Computed properties of CdSiCl6 (R3)

The starting structure is that of BiI3 (R-3), with Bi replaced by equal parts of Cd and Si and I replaced by Cl in one ordered arrangement.

Method
We optimised the atoms and lattice with plane-wave rev-vdW-DF2 in Quantum ESPRESSO, keeping the symmetry. We then ran the hybrid HSE06 (VASP), GLLB-SC (GPAW) and LDA (GPAW) on the result.

Computing times, on virtual CPUs of a shared server
Method | k-points | One run
rev-vdW-DF2 (Quantum ESPRESSO) | 5×5×5 | not given
LDA (GPAW) | 5×5×5 | 2.9 min on 2 CPUs
GLLB-SC (GPAW) | 5×5×5 | 88 s on 2 CPUs
HSE06 (VASP) | 3×3×3 | not given
One run is the wall time to compute the 8-atom cell from scratch, at fixed geometry with those k-points, plus any analysis of its bands, orbitals and charges, which differs between methods.

Structure
Trigonal, R3 (No. 146, hexagonal axes), with a = 6.306 Å, c = 16.993 Å
Si 3a (0, 0, 0.6657)
Cl 9b (0.0492, 0.3765, 0.2547), 9b (0.3738, 0.3217, 0.0776)
Cd 3a (0, 0, 0.3375)

Cd has 6 Cl at 2.63 to 2.64 Å; Si has 6 Cl at 2.24 to 2.25 Å.

Properties
Band gap (eV): rev-vdW-DF2 gives 3.46, HSE06 gives 4.98, GLLB-SC gives 6.22, LDA gives 3.32
Formation energy (eV/atom): rev-vdW-DF2 gives −1.179
Volume per atom (Å³): rev-vdW-DF2 gives 24.38
Harmonic-mean electron mass (m_e): GLLB-SC gives 0.842, LDA gives 0.601

In rev-vdW-DF2 the gap is indirect; the valence edge is mainly Cl p; the conduction edge is mainly Si s and Cl p.